Crystal record: SnGe3C2 (Cm)

The starting structure is that of Ge (Fd-3m), with 1/3 of the Ge replaced by C and 1/6 of the Ge replaced by Sn in one ordered arrangement.

r2SCAN: meta-GGA DFT (our DFT code), gave the structure
PBEsol: plane-wave DFT (our DFT code), relaxed for itself
SevenNet-0: machine-learned potential, relaxed for itself

Computing times, on virtual CPUs of a shared AMD EPYC server
Method | k-points | One run
r2SCAN (our DFT code) | 12×8×12 | 3.2 min on 1 CPU
PBEsol (our DFT code) | 12×8×12 | 1.8 min on 1 CPU
SCAN (VASP) | 12×8×12 | not given
mBEEF (VASP) | 12×8×12 | not given
HSE12s (our DFT code) | 10×7×10 | 85 s on 8 CPUs
HSE06 (our DFT code) | 10×7×10 | 98 s on 8 CPUs
SevenNet-0 | n/a | under 1 s on 1 CPU
One run is the wall time to compute the 6-atom cell from scratch, at fixed geometry with those k-points, plus any analysis of its bands, orbitals and charges, which differs between methods.

The formation energy's elemental references include diamond-cubic C. The density of states is a broadened average over interpolated bands, and can be 20% or more from the value at the Fermi level itself.

The crystal is monoclinic, Cm (No. 8), with a = 11.977 Å, b = 3.333 Å, c = 5.391 Å, β = 113.3°. Its sites are C 2a (0.9725, 0, 0.008), 2a (0.8697, 0, 0.103); Ge 2a (0.1446, 0, 0.314), 2a (0.3484, 0, 0.293), 2a (0.4785, 0, 0.797); Sn 2a (0.6864, 0, 0.736).

At 0 K, r2SCAN finds no imaginary vibration at the zone centre, though SevenNet-0 finds it unstable, with imaginary vibration in a supercell of 12 atoms (down to 41i cm⁻¹). In r2SCAN it is unstable against its elements.

Property | r2SCAN | PBEsol | SevenNet-0
Formation energy (eV/atom) | 0.593 | 0.540 | 0.484
Volume per atom (Å³) | 16.47 | 16.33 | 17.54
Bulk modulus (GPa) | n/a | 93 | 40
Density of states at E_F (states/eV per atom) | 0.27 | 0.31 | n/a
Highest phonon at Γ (cm⁻¹) | 963 | 1005 | 1070

It has no band gap in r2SCAN. It has none in HSE12s or HSE06 either.